Relaxed structures: Bi2FeAlO6

In Bi2FeAlO6, one Bi atom in 6 (site 2 of 2) was replaced by Cd, Sn or Pb. All runs used one cell of 30 atoms, in which the atoms and the lattice relaxed.

Bi2FeAlO6 (R3), spin-polarized, relaxed in PBE (VASP):
{"group": "R3", "cell": {"a": 5.539, "c": 13.849}, "sites": [["Al", "3a", 0, 0, 0.7169], ["Bi", "3a", 0, 0, 0.4942], ["Bi", "3a", 0, 0, 0.9994], ["Fe", "3a", 0, 0, 0.2247], ["O", "9b", 0.1036, 0.7669, 0.7838], ["O", "9b", 0.1174, 0.3562, 0.2891]]}

Cd substituting for Bi (site 2 of 2) in Bi2FeAlO6 (R3), 1 in 6, spin-polarized, relaxed in PBE (VASP):
30
Lattice="-5.4769 0 0 2.7385 -4.7431 0 0 0 13.5023" pbc="T T T"
Al 0 -3.162 0.717
O 1.125 -4.278 1.74
O -1.529 -3.578 1.74
O 0.404 -1.63 1.74
Bi -2.738 -1.581 2.125
Fe 0 0 2.905
O -3.098 -3.069 4.018
O -1.27 -1.148 4.018
O -3.848 -0.526 4.018
Bi 0 -3.162 4.213
Al -2.738 -1.581 5.204
O 0.346 -4.678 6.179
O -1.486 -2.704 6.179
O 1.14 -2.104 6.179
Bi 0 0 6.541
Fe 0 -3.162 7.358
O -1.245 -4.247 8.337
O 1.562 -3.698 8.337
O -0.317 -1.541 8.337
Bi -2.738 -1.581 8.89
Al 0 0 9.68
O -2.386 -3.139 10.56
O -4.264 -1.107 10.56
O -1.565 -0.497 10.56
Bi 0 -3.162 11.147
Fe -2.738 -1.581 12.069
O -0.498 -4.623 12.926
O 1.514 -2.863 12.926
O -1.017 -2 12.926
Cd 0 0 13.395

Pb substituting for Bi (site 2 of 2) in Bi2FeAlO6 (R3), 1 in 6, spin-polarized, relaxed in PBE (VASP):
30
Lattice="-5.5259 0 0 2.763 -4.7856 0 0 0 13.7265" pbc="T T T"
Al 0 -3.19 0.755
O 1.215 -4.294 1.747
O -1.564 -3.691 1.747
O 0.348 -1.586 1.747
Bi -2.763 -1.595 2.161
Fe 0 0 2.926
O -3.074 -3.119 3.933
O -1.288 -1.103 3.933
O -3.927 -0.563 3.933
Bi 0 -3.19 4.481
Al -2.763 -1.595 5.273
O 0.347 -4.764 6.155
O -1.537 -2.704 6.155
O 1.19 -2.103 6.155
Bi 0 0 6.744
Fe 0 -3.19 7.632
O -1.311 -4.327 8.53
O 1.64 -3.757 8.53
O -0.329 -1.487 8.53
Bi -2.763 -1.595 9.146
Al 0 0 9.829
O -2.425 -3.178 10.773
O -4.303 -1.097 10.773
O -1.561 -0.511 10.773
Bi 0 -3.19 11.406
Fe -2.763 -1.595 12.274
O -0.21 -4.682 13.188
O 1.397 -2.627 13.188
O -1.186 -2.263 13.188
Pb 0 0 13.49
